Relaxed structures: AuCoO2

Films of AuCoO2 were cut with (10-10) or (11-20) faces. Each has the bulk's composition, and bare surfaces. Indices refer to the conventional cell of the ordered crystal (R-3m). The in-plane lattice was held at the bulk's, and all atoms relaxed.

The (10-10) surface of AuCoO2 (R-3m), 8.3 Å film, spin-polarized, relaxed in r2SCAN:
40
Lattice="2.8833 0 0 0 18.2509 0 0 0 20.4364" pbc="T T F"
O 1.442 13.154 6.415
Au 1.442 15.209 6.516
O 1.442 17.175 6.503
Co 1.442 6.105 6.652
O 0 0.952 7.243
Au 0 2.943 7.242
O 0 5.027 7.261
Co 0 12.379 7.329
Co 1.442 18.209 7.934
Au 1.442 9.256 8.146
O 1.442 7.166 8.216
O 1.442 11.312 8.176
O 0 17.308 8.838
Co 0 6.109 8.988
Au 0 15.231 9
O 0 13.166 9.202
O 1.442 0.955 9.681
Au 1.442 3.028 9.755
O 1.442 5.145 9.789
Co 1.442 12.183 9.943
Co 0 18.236 10.493
O 0 7.023 10.648
Au 0 9.139 10.681
O 0 11.212 10.755
O 1.442 17.252 11.235
Co 1.442 6.058 11.449
Au 1.442 15.187 11.437
O 1.442 13.11 11.598
O 0 5.001 12.22
O 0 0.855 12.261
Au 0 2.911 12.29
Co 0 12.209 12.503
Co 1.442 18.039 13.107
O 1.442 7.141 13.175
Au 1.442 9.224 13.194
O 1.442 11.215 13.193
Co 0 6.062 13.784
O 0 13.243 13.934
Au 0 15.209 13.92
O 0 17.264 14.021

The (10-10) surface of AuCoO2 (R-3m), 8.3 Å film, spin-polarized, relaxed in PBEsol (doubtful):
40
Lattice="2.8623 0 0 0 18.2332 0 0 0 20.4364" pbc="T T F"
O 1.431 17.132 6.526
Au 1.431 15.179 6.62
Co 1.431 6.025 6.704
O 1.431 13.14 6.673
O 0 0.937 7.249
Au 0 2.924 7.274
O 0 4.992 7.267
Co 0 12.297 7.469
Co 1.431 18.184 7.937
O 1.431 7.138 8.218
Au 1.431 9.202 8.179
O 1.431 11.249 8.214
O 0 17.302 8.862
Co 0 6.105 8.982
Au 0 15.2 9.019
O 0 13.075 9.153
O 1.431 0.956 9.665
Au 1.431 3.042 9.752
O 1.431 5.148 9.794
Co 1.431 12.135 9.947
Co 0 0.02 10.489
O 0 7.008 10.643
Au 0 9.113 10.684
O 0 11.2 10.771
O 1.431 17.313 11.283
Au 1.431 15.189 11.417
Co 1.431 6.05 11.455
O 1.431 13.087 11.574
O 0 0.907 12.223
O 0 5.018 12.219
Au 0 2.954 12.257
Co 0 12.204 12.5
Co 1.431 18.092 12.967
O 1.431 7.164 13.169
Au 1.431 9.231 13.163
O 1.431 11.219 13.187
Co 0 6.131 13.732
Au 0 15.21 13.816
O 0 17.249 13.764
O 0 13.256 13.911

The (10-10) surface of AuCoO2 (R-3m), 8.3 Å film, spin-polarized, relaxed in r2SCAN+rVV10:
40
Lattice="2.8709 0 0 0 18.2145 0 0 0 20.4364" pbc="T T F"
O 1.435 13.13 6.415
Au 1.435 15.181 6.529
O 1.435 17.145 6.512
Co 1.435 6.103 6.652
O 0 0.955 7.253
Au 0 2.944 7.263
O 0 5.021 7.279
Co 0 12.354 7.33
Co 1.435 18.176 7.945
O 1.435 7.153 8.224
Au 1.435 9.237 8.155
O 1.435 11.289 8.182
O 0 17.272 8.846
Co 0 6.096 8.99
Au 0 15.202 9.004
O 0 13.143 9.199
O 1.435 0.955 9.686
Au 1.435 3.023 9.761
O 1.435 5.131 9.791
Co 1.435 12.159 9.939
Co 0 18.198 10.497
O 0 7.012 10.646
Au 0 9.12 10.676
O 0 11.188 10.75
O 1.435 17.214 11.237
Co 1.435 6.047 11.447
Au 1.435 15.155 11.432
O 1.435 13.086 11.591
O 0 4.99 12.212
O 0 0.854 12.255
Au 0 2.906 12.281
Co 0 12.182 12.492
Co 1.435 18.004 13.107
O 1.435 7.122 13.157
Au 1.435 9.199 13.174
O 1.435 11.188 13.184
Co 0 6.04 13.784
O 0 13.213 13.924
Au 0 15.176 13.907
O 0 17.227 14.021
